Relaxed structures: CdSnO3

The amount of Se in CdSnO3 was varied, by putting it in place of one O atom (3-fold site) in cells of 40 and 20 atoms. In each cell the atoms and the lattice relaxed.

CdSnO3 (Pnma), relaxed in HSE06:
{"group": "Pnma", "cell": {"a": 5.585, "b": 7.902, "c": 5.469}, "sites": [["Cd", "4c", 0.0441, 0.25, 0.4895], ["O", "4c", 0.0505, 0.75, 0.1111], ["O", "8d", 0.1971, 0.5595, 0.6939], ["Sn", "4a", 0, 0, 0]]}

CdSnO3 (Pnma), relaxed in r2SCAN+D3(BJ):
{"group": "Pnma", "cell": {"a": 5.586, "b": 7.878, "c": 5.459}, "sites": [["Cd", "4c", 0.0469, 0.25, 0.4881], ["O", "4c", 0.0501, 0.75, 0.1129], ["O", "8d", 0.1974, 0.5603, 0.6939], ["Sn", "4a", 0, 0, 0]]}

Se substituting for O (3-fold site) in CdSnO3 (Pnma), 4.17% Se, relaxed in HSE06:
40
Lattice="-5.5818 0.0313 -5.4635 5.7815 -0.0093 -5.6668 0.0288 -7.9311 0.0159" pbc="T T T"
O 0.498 -1.956 -10.615
O -0.999 -4.509 -9.467
O -0.935 -7.5 -9.414
Cd -0.211 -1.519 -8.509
Cd 0.39 -5.99 -8.285
Sn -2.655 -3.949 -8.251
O 2.824 -5.954 -7.776
O -2.959 -5.942 -7.695
Se 1.106 -3.318 -7.461
O 1.199 -0.185 -7.323
O 4.167 -3.54 -6.709
O 4.061 -0.507 -6.703
O -1.632 -0.448 -6.642
O -1.725 -3.597 -6.449
O -0.232 -5.956 -6.068
Cd 2.779 -2.052 -5.635
Cd -2.983 -1.96 -5.565
Cd -2.512 -6.024 -5.5
Cd 3.194 -5.879 -5.537
Sn 0.079 -0.002 -5.536
Sn -5.511 -3.968 -5.439
Sn 0.006 -3.979 -5.374
O 0.324 -1.944 -4.873
O 1.837 -7.445 -4.522
O -3.766 -4.469 -4.474
O 1.823 -4.39 -4.482
O -3.847 -7.513 -4.414
O -1.048 -7.447 -3.833
O -0.884 -4.472 -3.691
O -2.387 -1.98 -3.381
O 3.152 -1.988 -3.437
Sn 2.866 -7.927 -2.839
Cd 0.362 -6.057 -2.757
Sn -2.576 -4.032 -2.817
Cd -0.152 -1.985 -2.677
Sn -2.769 0.002 -2.732
O 1.12 -0.388 -1.761
O 1.196 -3.505 -1.699
O -0.221 -5.97 -0.588
Sn 0.029 -7.919 -0.028

Se substituting for O (3-fold site) in CdSnO3 (Pnma), 4.17% Se, relaxed in PBEsol:
40
Lattice="-5.588 0.0334 -5.4744 5.7806 -0.0129 -5.6707 0.0327 -7.9486 0.0149" pbc="T T T"
O 0.514 -1.965 -10.607
O -0.997 -4.545 -9.47
O -0.934 -7.494 -9.424
Cd -0.223 -1.513 -8.522
Cd 0.415 -6 -8.309
Sn -2.651 -3.955 -8.257
O 2.799 -5.975 -7.767
O -2.985 -5.949 -7.685
Se 1.088 -3.324 -7.493
O 1.176 -0.188 -7.352
O 4.157 -3.535 -6.704
O 4.039 -0.543 -6.696
O -1.65 -0.466 -6.643
O -1.74 -3.598 -6.428
O -0.249 -5.967 -6.101
Cd 2.748 -2.082 -5.638
Cd -3.006 -1.952 -5.583
Cd -2.499 -6.049 -5.504
Cd 3.21 -5.889 -5.542
Sn 0.076 -0.001 -5.547
Sn -5.513 -3.977 -5.447
Sn 0.01 -3.991 -5.38
O 0.375 -1.942 -4.867
O 1.838 -7.418 -4.534
O -3.774 -4.528 -4.473
O 1.852 -4.389 -4.508
O -3.839 -7.53 -4.441
O -1.058 -7.435 -3.847
O -0.842 -4.479 -3.661
O 3.171 -1.99 -3.452
O -2.366 -1.99 -3.412
Sn 2.868 -7.94 -2.846
Cd 0.374 -6.091 -2.765
Sn -2.571 -4.048 -2.824
Cd -0.162 -2.001 -2.679
Sn -2.775 -0.007 -2.736
O 1.096 -0.392 -1.784
O 1.207 -3.478 -1.69
O -0.254 -5.982 -0.613
Sn 0.022 -7.938 -0.032

Se substituting for O (3-fold site) in CdSnO3 (Pnma), 4.17% Se, relaxed in r2SCAN:
40
Lattice="-5.5948 0.0298 -5.4732 5.7908 -0.0106 -5.6726 0.0287 -7.9372 0.0139" pbc="T T T"
O 0.494 -1.96 -10.624
O -1.01 -4.522 -9.486
O -0.943 -7.501 -9.432
Cd -0.217 -1.518 -8.516
Cd 0.405 -5.998 -8.313
Sn -2.661 -3.955 -8.262
O 2.826 -5.962 -7.786
O -2.963 -5.948 -7.7
Se 1.094 -3.333 -7.482
O 1.204 -0.192 -7.332
O 4.166 -3.532 -6.717
O 4.068 -0.516 -6.713
O -1.633 -0.457 -6.65
O -1.738 -3.605 -6.446
O -0.23 -5.962 -6.085
Cd -3.008 -1.958 -5.585
Cd 2.764 -2.046 -5.639
Cd -2.505 -6.027 -5.501
Cd 3.206 -5.89 -5.544
Sn -5.53 -3.972 -5.45
Sn 0.08 -0.002 -5.543
Sn 0.006 -3.983 -5.381
O 0.345 -1.946 -4.874
O 1.841 -7.447 -4.529
O -3.784 -4.485 -4.479
O 1.822 -4.403 -4.484
O -3.859 -7.514 -4.423
O -1.05 -7.449 -3.841
O -0.887 -4.478 -3.694
O -2.391 -1.982 -3.4
O 3.158 -1.991 -3.438
Sn 2.873 -7.932 -2.841
Cd 0.376 -6.057 -2.772
Sn -2.585 -4.033 -2.824
Cd -0.165 -1.987 -2.674
Sn -2.774 0 -2.738
O 1.126 -0.394 -1.76
O 1.197 -3.506 -1.7
O -0.231 -5.973 -0.601
Sn 0.027 -7.923 -0.032

Se substituting for O (3-fold site) in CdSnO3 (Pnma), 4.17% Se, relaxed in r2SCAN+D3(BJ):
40
Lattice="-5.5803 0.031 -5.4562 5.7732 -0.0112 -5.6524 0.0299 -7.911 0.0144" pbc="T T T"
O 0.489 -1.953 -10.586
O -1.01 -4.506 -9.455
O -0.942 -7.471 -9.401
Cd -0.221 -1.513 -8.485
Cd 0.409 -5.977 -8.289
Sn -2.652 -3.94 -8.235
O 2.817 -5.943 -7.758
O -2.952 -5.927 -7.671
Se 1.084 -3.327 -7.464
O 1.202 -0.197 -7.304
O 4.151 -3.515 -6.693
O 4.054 -0.516 -6.688
O -1.628 -0.457 -6.627
O -1.734 -3.591 -6.422
O -0.228 -5.942 -6.068
Cd 2.746 -2.037 -5.621
Cd -3.006 -1.949 -5.57
Cd -2.494 -6.006 -5.48
Cd 3.199 -5.872 -5.526
Sn 0.079 -0.002 -5.525
Sn -5.516 -3.957 -5.432
Sn 0.007 -3.969 -5.364
O 0.349 -1.94 -4.855
O 1.837 -7.421 -4.514
O -3.775 -4.472 -4.464
O 1.818 -4.391 -4.469
O -3.849 -7.486 -4.408
O -1.045 -7.425 -3.827
O -0.883 -4.466 -3.681
O -2.385 -1.975 -3.393
O 3.147 -1.984 -3.426
Sn 2.867 -7.905 -2.83
Cd 0.382 -6.035 -2.764
Sn -2.578 -4.018 -2.815
Cd -0.168 -1.981 -2.662
Sn -2.767 -0.001 -2.729
O 1.124 -0.394 -1.752
O 1.193 -3.495 -1.695
O -0.232 -5.951 -0.602
Sn 0.027 -7.895 -0.03

Se substituting for O (3-fold site) in CdSnO3 (Pnma), 8.33% Se, relaxed in HSE06:
20
Lattice="-0.1897 -0.0334 5.6684 5.7878 -0.0445 -0.1923 -0.0633 7.985 -0.048" pbc="T T T"
Sn 5.71 3.869 0.017
O 5.627 5.965 0.379
O 1.777 0.296 0.923
O 1.748 3.409 1.042
O 4.547 0.386 1.532
O 4.638 3.351 1.653
O 3.069 5.924 2.05
Cd 5.259 6.365 2.5
Sn 2.744 -0.033 2.683
Sn 2.974 3.848 2.654
Cd 0.116 1.87 2.953
O 2.543 1.919 3.291
O 0.868 7.835 3.75
Se 0.974 4.767 3.881
O 3.821 7.475 4.284
O 3.805 4.111 4.553
O 5.297 1.876 4.965
Sn 5.533 7.9 5.404
Cd 2.893 1.907 5.535
Cd 2.791 5.911 5.514

Se substituting for O (3-fold site) in CdSnO3 (Pnma), 8.33% Se, relaxed in PBEsol:
20
Lattice="-0.2021 -0.0348 5.6802 5.7672 -0.0482 -0.2061 -0.0683 7.9782 -0.0503" pbc="T T T"
Sn 5.657 3.888 0.014
O 0.16 6.013 0.596
O 1.823 0.342 0.914
O 1.726 3.411 1.018
O 4.6 0.368 1.576
O 4.558 3.256 1.597
O 3.088 5.924 2.003
Cd 5.265 6.376 2.475
Sn 2.766 -0.031 2.704
Sn 2.972 3.879 2.652
Cd 0.159 1.875 2.966
O 2.533 1.927 3.318
Se 0.826 4.598 3.752
O 0.895 7.781 3.792
O 3.789 7.375 4.33
O 3.71 4.217 4.603
O 5.2 1.873 4.933
Sn 5.561 -0.078 5.467
Cd 2.451 5.948 5.499
Cd 2.863 1.948 5.554

Se substituting for O (3-fold site) in CdSnO3 (Pnma), 8.33% Se, relaxed in r2SCAN:
20
Lattice="-0.2012 -0.029 5.68 5.7833 -0.0446 -0.2046 -0.0633 7.9661 -0.0419" pbc="T T T"
Cd 3.081 1.966 -0.119
Sn 5.681 3.884 0.009
O 0.104 6.001 0.595
O 1.79 0.343 0.948
O 1.74 3.432 1.015
O 4.588 0.367 1.563
O 4.572 3.284 1.59
O 3.09 5.92 2.029
Cd 5.279 6.369 2.493
Sn 2.768 -0.029 2.707
Sn 2.982 3.87 2.652
Cd 0.15 1.872 2.957
O 2.568 1.924 3.306
Se 0.852 4.595 3.764
O 0.906 7.781 3.813
O 3.806 7.402 4.337
O 3.75 4.204 4.581
O 5.246 1.877 4.953
Sn 5.578 -0.074 5.468
Cd 2.506 5.928 5.511

Se substituting for O (3-fold site) in CdSnO3 (Pnma), 8.33% Se, relaxed in r2SCAN+D3(BJ):
20
Lattice="-0.1993 -0.0283 5.6603 5.7621 -0.0448 -0.2027 -0.0635 7.9396 -0.041" pbc="T T T"
Cd 3.07 1.96 -0.113
Sn 5.658 3.874 0.008
O 0.137 5.982 0.591
O 1.78 0.355 0.956
O 1.734 3.426 1.008
O 4.576 0.364 1.563
O 4.547 3.263 1.575
O 3.081 5.903 2.022
Cd 5.264 6.347 2.487
Sn 2.975 3.862 2.646
Sn 2.763 -0.03 2.703
Cd 0.16 1.865 2.94
O 2.564 1.919 3.3
Se 0.832 4.557 3.731
O 0.912 7.744 3.812
O 3.791 7.371 4.332
O 3.731 4.206 4.57
O 5.225 1.872 4.931
Sn 5.558 -0.071 5.452
Cd 2.463 5.911 5.491
